Crystal record: Na2TiCrS4 (P2/m)

Na2TiCrS4 was built from Na2TiCrSe4 (P2/m) by replacing Se by S.

Structure relaxed by r2SCAN in our DFT code. Also run on that structure: optB88-vdW (VASP). Relaxed separately: the machine-learned potential MACE-MPA-0.

Computing times, on virtual CPUs of a shared AMD EPYC server
Method | k-points | One run
r2SCAN (our DFT code) | 6×10×5 | 3 min on 1 CPU
optB88-vdW (VASP) | 6×10×5 | not given
r2SCAN+SOC (VASP) | 6×10×5 | not given
HSE06 (our DFT code) | 5×8×4 | 91 s on 6 CPUs
MACE-MPA-0 | n/a | under 1 s on 1 CPU
PBEsol+DMFT (w2dynamics) | 10×6×6 | not given
One run is the wall time to compute the 8-atom cell from scratch, at fixed geometry with those k-points, plus any analysis of its bands, orbitals and charges, which differs between methods. DMFT's k-points and times are for primitive cells, which can have fewer atoms, and one run covers its bands and all the iterations of its loop.

r2SCAN tends to overstate a metal's moments. The formation energy's elemental references include the S8 molecule. The density of states is a broadened average over interpolated bands, and can be 20% or more from the value at the Fermi level itself. Bulk Na2TiCrS4 was computed with parallel spins. At its relaxed geometry under PBEsol, one antiparallel start ends within 15 meV per magnetic atom, so the true order is left open. That test may not hold for r2SCAN, which finds much larger moments.

The crystal is monoclinic, P2/m (No. 10), with a = 6.274 Å, b = 3.599 Å, c = 6.813 Å, β = 107.8°. Its sites are Na 1a (0, 0, 0), 1e (1/2, 1/2, 0); Ti 1g (1/2, 0, 1/2); Cr 1f (0, 1/2, 1/2); S 2m (0.230, 0, 0.704), 2n (0.259, 1/2, 0.292).

Property | r2SCAN | MACE-MPA-0 | optB88-vdW
Formation energy (eV/atom) | −1.433 | −1.139 | n/a
Spin moment per atom (μB) | 0.50 | n/a | 0.50
Volume per atom (Å³) | 18.31 | 18.37 | n/a
Bulk modulus (GPa) | n/a | 56 | n/a
Density of states at E_F (states/eV per atom) | 0.31 | n/a | 0.45
Highest phonon at Γ (cm⁻¹) | 341 | 306 | n/a

It has no band gap in r2SCAN, and the states at the Fermi level are mainly Ti d. Dynamical mean-field theory (PBEsol+DMFT in w2dynamics; U = 4.5 eV and J = 0.7 eV on Cr d; U = 3.7 eV and J = 0.57 eV on Ti d; a static U of 3 eV on S p) describes the paramagnet at 600 K. Such results depend on U and J, and some true Mott insulators stay metals. The paramagnet is a bad metal, in which d electrons of Cr scatter too strongly to form quasiparticles, so it has no mass enhancement. It has unscreened d moments of up to 3.3 μB.

At 0 K, r2SCAN finds no imaginary vibration at the zone centre.